Relaxed structures: Pd5Ag3

In Pd5Ag3, every Pd atom was replaced by Li, Ni or Pt. Each began in the structure of Pd5Ag3, and the atoms and the lattice relaxed within its symmetry.

Li5Ag3 (Cmmm), relaxed in PBEsol:
{"group": "Cmmm", "cell": {"a": 6.679, "b": 8.619, "c": 4.311}, "sites": [["Ag", "2b", 0, 0.5, 0], ["Ag", "4j", 0, 0.2533, 0.5], ["Li", "2a", 0, 0, 0], ["Li", "4e", 0.25, 0.25, 0], ["Li", "4h", 0.246, 0.5, 0.5]]}

Pt5Ag3 (Cmmm), relaxed in HSE06:
{"group": "Cmmm", "cell": {"a": 7.688, "b": 8.221, "c": 4.019}, "sites": [["Ag", "2b", 0, 0.5, 0], ["Ag", "4h", 0.2424, 0.5, 0.5], ["Pt", "2a", 0, 0, 0], ["Pt", "4e", 0.25, 0.25, 0], ["Pt", "4j", 0, 0.2376, 0.5]]}

Ni5Ag3 (Cmmm), held on the lattice of Pd5Ag3, spin-polarized, relaxed in r2SCAN:
{"group": "Cmmm", "cell": {"a": 7.882, "b": 8.087, "c": 3.946}, "sites": [["Ag", "2b", 0, 0.5, 0], ["Ag", "4h", 0.2431, 0, 0.5], ["Ni", "2a", 0, 0, 0], ["Ni", "4e", 0.25, 0.25, 0], ["Ni", "4j", 0, 0.2319, 0.5]]}

Ni5Ag3 (Cmmm), held on the lattice of Pd5Ag3, spin-polarized, relaxed in PBEsol:
{"group": "Cmmm", "cell": {"a": 7.823, "b": 7.977, "c": 3.912}, "sites": [["Ag", "2b", 0, 0.5, 0], ["Ag", "4h", 0.243, 0, 0.5], ["Ni", "2a", 0, 0, 0], ["Ni", "4e", 0.25, 0.25, 0], ["Ni", "4j", 0, 0.2355, 0.5]]}
